Relaxed structures: Ag5Al

One point defect at a time was put into Ag5Al: Ag vacancy (site 2 of 3); Ag vacancy (site 3 of 3); Al interstitial. The perfect cell has 24 atoms. Its lattice was held, and the atoms relaxed.

Ag5Al (P4/mmm), relaxed in r2SCAN:
{"group": "P4/mmm", "cell": {"a": 2.913, "c": 11.955}, "sites": [["Ag", "1a", 0, 0, 0], ["Ag", "2g", 0, 0, 0.3446], ["Ag", "2h", 0.5, 0.5, 0.17], ["Al", "1d", 0.5, 0.5, 0.5]]}

Ag5Al (P4/mmm), relaxed in PBEsol:
{"group": "P4/mmm", "cell": {"a": 2.892, "c": 11.772}, "sites": [["Ag", "1a", 0, 0, 0], ["Ag", "2g", 0, 0, 0.3439], ["Ag", "2h", 0.5, 0.5, 0.1696], ["Al", "1d", 0.5, 0.5, 0.5]]}

Ag5Al (P4/mmm), relaxed in r2SCAN+D3(BJ):
{"group": "P4/mmm", "cell": {"a": 2.894, "c": 11.838}, "sites": [["Ag", "1a", 0, 0, 0], ["Ag", "2g", 0, 0, 0.3445], ["Ag", "2h", 0.5, 0.5, 0.17], ["Al", "1d", 0.5, 0.5, 0.5]]}

A neutral Ag vacancy (site 2 of 3) in Ag5Al (P4/mmm), 24-atom cell, relaxed in r2SCAN:
{"group": "I4mm", "cell": {"a": 5.827, "c": 23.91}, "sites": [["Ag", "2a", 0, 0, 0.0012], ["Ag", "2a", 0, 0, 0.3257], ["Ag", "2a", 0, 0, 0.5005], ["Ag", "2a", 0, 0, 0.6723], ["Ag", "2a", 0, 0, 0.8241], ["Ag", "4b", 0, 0.5, 0.0015], ["Ag", "4b", 0, 0.5, 0.1728], ["Ag", "4b", 0, 0.5, 0.3283], ["Ag", "8c", 0.2476, 0.2476, 0.0873], ["Ag", "8c", 0.2496, 0.2496, 0.9149], ["Al", "8c", 0.2455, 0.2455, 0.2476]]}

A neutral Ag vacancy (site 2 of 3) in Ag5Al (P4/mmm), 24-atom cell, relaxed in PBEsol:
{"group": "I4mm", "cell": {"a": 5.784, "c": 23.544}, "sites": [["Ag", "2a", 0, 0, 0.001], ["Ag", "2a", 0, 0, 0.3263], ["Ag", "2a", 0, 0, 0.5008], ["Ag", "2a", 0, 0, 0.6716], ["Ag", "2a", 0, 0, 0.825], ["Ag", "4b", 0, 0.5, 0.0015], ["Ag", "4b", 0, 0.5, 0.1723], ["Ag", "4b", 0, 0.5, 0.3286], ["Ag", "8c", 0.2472, 0.2472, 0.087], ["Ag", "8c", 0.2499, 0.2499, 0.9152], ["Al", "8c", 0.2456, 0.2456, 0.2475]]}

A neutral Ag vacancy (site 2 of 3) in Ag5Al (P4/mmm), 24-atom cell, relaxed in r2SCAN+D3(BJ):
{"group": "I4mm", "cell": {"a": 5.787, "c": 23.675}, "sites": [["Ag", "2a", 0, 0, 0.0011], ["Ag", "2a", 0, 0, 0.3259], ["Ag", "2a", 0, 0, 0.5008], ["Ag", "2a", 0, 0, 0.6723], ["Ag", "2a", 0, 0, 0.8241], ["Ag", "4b", 0, 0.5, 0.0016], ["Ag", "4b", 0, 0.5, 0.1727], ["Ag", "4b", 0, 0.5, 0.3281], ["Ag", "8c", 0.247, 0.247, 0.0875], ["Ag", "8c", 0.2497, 0.2497, 0.9149], ["Al", "8c", 0.2449, 0.2449, 0.2473]]}

A neutral Ag vacancy (site 3 of 3) in Ag5Al (P4/mmm), 24-atom cell, relaxed in r2SCAN:
{"group": "I4mm", "cell": {"a": 5.827, "c": 23.91}, "sites": [["Ag", "2a", 0, 0, 0.1654], ["Ag", "2a", 0, 0, 0.6654], ["Ag", "2a", 0, 0, 0.8347], ["Ag", "4b", 0, 0.5, 0.1662], ["Ag", "4b", 0, 0.5, 0.3352], ["Ag", "8c", 0.247, 0.247, 0.2517], ["Ag", "8c", 0.2488, 0.2488, 0.4208], ["Ag", "8c", 0.2493, 0.2493, 0.5775], ["Al", "2a", 0, 0, 0], ["Al", "2a", 0, 0, 0.4982], ["Al", "4b", 0, 0.5, 0.4991]]}

A neutral Ag vacancy (site 3 of 3) in Ag5Al (P4/mmm), 24-atom cell, relaxed in PBEsol:
{"group": "I4mm", "cell": {"a": 5.784, "c": 23.544}, "sites": [["Ag", "2a", 0, 0, 0.1657], ["Ag", "2a", 0, 0, 0.666], ["Ag", "2a", 0, 0, 0.8344], ["Ag", "4b", 0, 0.5, 0.1665], ["Ag", "4b", 0, 0.5, 0.3349], ["Ag", "8c", 0.247, 0.247, 0.2518], ["Ag", "8c", 0.2486, 0.2486, 0.4203], ["Ag", "8c", 0.2493, 0.2493, 0.578], ["Al", "2a", 0, 0, 0.4983], ["Al", "2a", 0, 0, 0.9999], ["Al", "4b", 0, 0.5, 0.499]]}

A neutral Ag vacancy (site 3 of 3) in Ag5Al (P4/mmm), 24-atom cell, relaxed in r2SCAN+D3(BJ):
{"group": "I4mm", "cell": {"a": 5.787, "c": 23.675}, "sites": [["Ag", "2a", 0, 0, 0.1654], ["Ag", "2a", 0, 0, 0.6658], ["Ag", "2a", 0, 0, 0.8346], ["Ag", "4b", 0, 0.5, 0.1663], ["Ag", "4b", 0, 0.5, 0.3352], ["Ag", "8c", 0.2464, 0.2464, 0.252], ["Ag", "8c", 0.2482, 0.2482, 0.4205], ["Ag", "8c", 0.2493, 0.2493, 0.5776], ["Al", "2a", 0, 0, 0.4983], ["Al", "2a", 0, 0, 0.9997], ["Al", "4b", 0, 0.5, 0.499]]}

A neutral Al interstitial in Ag5Al (P4/mmm), 24-atom cell, relaxed in r2SCAN:
{"group": "I4mm", "cell": {"a": 5.827, "c": 23.91}, "sites": [["Ag", "2a", 0, 0, 0.2086], ["Ag", "2a", 0, 0, 0.3271], ["Ag", "2a", 0, 0, 0.4888], ["Ag", "2a", 0, 0, 0.6706], ["Ag", "2a", 0, 0, 0.833], ["Ag", "2a", 0, 0, 0.9961], ["Ag", "4b", 0, 0.5, 0.1686], ["Ag", "4b", 0, 0.5, 0.3284], ["Ag", "4b", 0, 0.5, 0.494], ["Ag", "8c", 0.2287, 0.2287, 0.5759], ["Ag", "8c", 0.2496, 0.2496, 0.9121], ["Al", "2a", 0, 0, 0.1114], ["Al", "8c", 0.2303, 0.2303, 0.7541]]}

A neutral Al interstitial in Ag5Al (P4/mmm), 24-atom cell, relaxed in PBEsol:
{"group": "I4mm", "cell": {"a": 5.784, "c": 23.544}, "sites": [["Ag", "2a", 0, 0, 0.2088], ["Ag", "2a", 0, 0, 0.3276], ["Ag", "2a", 0, 0, 0.4886], ["Ag", "2a", 0, 0, 0.6704], ["Ag", "2a", 0, 0, 0.833], ["Ag", "2a", 0, 0, 0.996], ["Ag", "4b", 0, 0.5, 0.1679], ["Ag", "4b", 0, 0.5, 0.3288], ["Ag", "4b", 0, 0.5, 0.4942], ["Ag", "8c", 0.2286, 0.2286, 0.5759], ["Ag", "8c", 0.2494, 0.2494, 0.9123], ["Al", "2a", 0, 0, 0.111], ["Al", "8c", 0.2304, 0.2304, 0.7541]]}

A neutral Al interstitial in Ag5Al (P4/mmm), 24-atom cell, relaxed in r2SCAN+D3(BJ):
{"group": "I4mm", "cell": {"a": 5.787, "c": 23.675}, "sites": [["Ag", "2a", 0, 0, 0.2083], ["Ag", "2a", 0, 0, 0.3272], ["Ag", "2a", 0, 0, 0.4888], ["Ag", "2a", 0, 0, 0.6706], ["Ag", "2a", 0, 0, 0.8329], ["Ag", "2a", 0, 0, 0.9961], ["Ag", "4b", 0, 0.5, 0.1685], ["Ag", "4b", 0, 0.5, 0.3284], ["Ag", "4b", 0, 0.5, 0.4942], ["Ag", "8c", 0.2287, 0.2287, 0.5761], ["Ag", "8c", 0.2496, 0.2496, 0.9121], ["Al", "2a", 0, 0, 0.1112], ["Al", "8c", 0.2305, 0.2305, 0.754]]}
